Trigonal LaBi2FeO6 from first principles

This crystal was derived from ScBi2FeO6 (R3; itself made from BiFeO3 by substitution) by replacing Sc by La.

Method
PBEsol: plane-wave DFT (VASP), gave the structure
PET-OMat-S: machine-learned potential, relaxed for itself
r2SCAN+rVV10: meta-GGA DFT (VASP), at the PBEsol geometry

Computing times, on virtual CPUs of a shared server
Method | k-points | One run
PBEsol (VASP) | 7×7×7 | 4.4 min on 8 CPUs
r2SCAN+rVV10 (VASP) | 7×7×7 | 4.9 min on 12 CPUs
PET-OMat-S | n/a | under 1 s on 1 CPU
One run is the wall time to compute the 10-atom cell from scratch, at fixed geometry with those k-points, plus any analysis of its bands, orbitals and charges, which differs between methods.

Spin-orbit coupling is left out of the properties listed below, though the crystal holds Bi. The spins were started parallel, and another order may lie lower.

Structure
The crystal is trigonal (R3). Its primitive cell in POSCAR format:
LaBi2FeO6
1.0
-2.9548 1.706 -4.8566
2.9548 1.706 -4.8566
0 -3.4119 -4.8566
O La Fe Bi
6 1 1 2
Direct
0.1083 0.8603 0.3834
0.8603 0.3834 0.1083
0.3834 0.1083 0.8603
0.5431 0.943 0.3506
0.943 0.3506 0.5431
0.3506 0.5431 0.943
0.7323 0.7323 0.7323
0.2221 0.2221 0.2221
0.5058 0.5058 0.5058
0.005 0.005 0.005

La has 6 O at 2.30 to 2.50 Å; Fe has 6 O at 1.99 to 2.17 Å; Bi has 6 O at 2.25 to 2.54 Å.

Stability
At 0 K, PET-OMat-S finds almost no stiffness against one strain.

Properties
Method | Band gap (eV) | Formation energy (eV/atom) | Spin moment per atom (μB) | Volume per atom (Å³)
PBEsol | 1.00 | −1.748 | 0.50 | 14.69
PET-OMat-S | n/a | n/a | n/a | 15.38
r2SCAN+rVV10 | 1.89 | n/a | 0.50 | n/a

In PBEsol the valence edge is mainly O p and Fe d; the conduction edge is mainly Fe d.